Computed properties of Ta4WZrC6 (P3m1)

Ta4WZrC6 was modelled from Ta4WTiC6 (P3m1; itself made from TaC by substitution) by replacing Ti by Zr.

Method
Structure relaxed by PBE in the program Quantum ESPRESSO. Relaxed separately: the machine-learned potential PET-OMAD-S and PBEsol (VASP).

Computing times, on virtual CPUs of a shared server
Method | k-points | One run
PBE (Quantum ESPRESSO) | 12×12×2 | 2 min on 8 CPUs
PBEsol (VASP) | 12×12×2 | not given
TPSS (VASP) | 12×12×2 | not given
PET-OMAD-S | n/a | under 1 s on 1 CPU
One run is the wall time to compute the 12-atom cell from scratch, at fixed geometry with those k-points, plus any analysis of its bands, orbitals and charges, which differs between methods.

The density of states is a broadened average over interpolated bands, and can be 20% or more from the value at the Fermi level itself. The formation energy's elemental references include diamond-cubic C.

Structure
The crystal is trigonal (P3m1). Its primitive cell in POSCAR format:
Ta4WZrC6
1.0
3.1761 0 0
-1.5881 2.7506 0
0 0 15.569
C Zr Ta W
6 1 4 1
Direct
0.3333 0.6667 0.9233
0 0 0.7595
0.6667 0.3333 0.5767
0.3333 0.6667 0.4123
0 0 0.2465
0.6667 0.3333 0.082
0.3333 0.6667 0.6673
0.6667 0.3333 0.8404
0 0 0.4959
0.6667 0.3333 0.33
0.3333 0.6667 0.1647
0 0 0.0014

Stability
At 0 K, PET-OMAD-S finds it unstable, with imaginary vibration in a supercell of 48 atoms (down to 103i cm⁻¹).

Properties
Method | Formation energy (eV/atom) | Volume per atom (Å³) | Bulk modulus (GPa) | Density of states within 0.4 eV of E_F (states/eV per atom)
PBE | −0.569 | 11.33 | n/a | 0.32
PET-OMAD-S | −0.609 | 11.07 | 299 | n/a
PBEsol | −0.583 | 11.09 | n/a | 0.31

It has no band gap in PBE.